Monoclinic Sr2GeO2Te2 from first principles

This crystal was modelled from Sr2SnO2S2 (C2/m) by replacing Sn by Ge, then replacing S by Te.

r2SCAN: meta-GGA DFT (VASP), gave the structure
HSE06: hybrid DFT (VASP), at the r2SCAN geometry
PBEsol: plane-wave DFT (VASP), relaxed for itself
MACE-MPA-0: machine-learned potential, relaxed for itself

Computing times, on virtual CPUs of a shared Intel Xeon server
Method | k-points | One run
r2SCAN (VASP) | 7×7×7 | not given
r2SCAN (GPAW) | 7×7×7 | 9.7 min on 8 CPUs
PBEsol (VASP) | 7×7×7 | not given
mBJ (VASP) | 7×7×7 | not given
TASK (GPAW) | 7×7×7 | 11 min on 8 CPUs
HSE06 (VASP) | 4×4×4 | not given
HSE12 (VASP) | 4×4×4 | not given
MACE-MPA-0 | n/a | under 1 s on 1 CPU
One run is the wall time to compute the 7-atom cell from scratch, at fixed geometry with those k-points, plus any analysis of its bands, orbitals and charges, which differs between methods.

A machine-learned potential finds that this structure, once disturbed, distorts and gains at least 79 meV per atom. Spin-orbit coupling is left out of the properties listed below, though the crystal holds Te.

Monoclinic, C2/m (No. 12), with a = 11.959 Å, b = 4.108 Å, c = 7.758 Å, β = 121.1°
O 4i (0.1705, 0, 0.069)
Te 4i (0.5508, 0, 0.299)
Sr 4i (0.1993, 0, 0.763)
Ge 2a (0, 0, 0)

Sr has 3 O at 2.50 to 2.57 Å; Ge has 2 O at 1.82 and 4 Te at 2.92 Å.

At 0 K, MACE-MPA-0 finds it unstable, with imaginary vibration at the zone centre (down to 131i cm⁻¹).

Property | r2SCAN | HSE06 | PBEsol | MACE-MPA-0
Band gap (eV) | 0.86 | 1.24 | 0.50 | n/a
Formation energy (eV/atom) | −1.817 | n/a | −1.679 | −1.699
Volume per atom (Å³) | 23.32 | n/a | 22.58 | 23.60
Harmonic-mean electron mass (m_e) | 1.388 | n/a | 1.454 | n/a
Harmonic-mean hole mass (m_e) | 0.38 | n/a | 0.34 | n/a

In r2SCAN the gap is indirect; the valence edge is mainly Te p; the conduction edge is mainly O p and Ge s.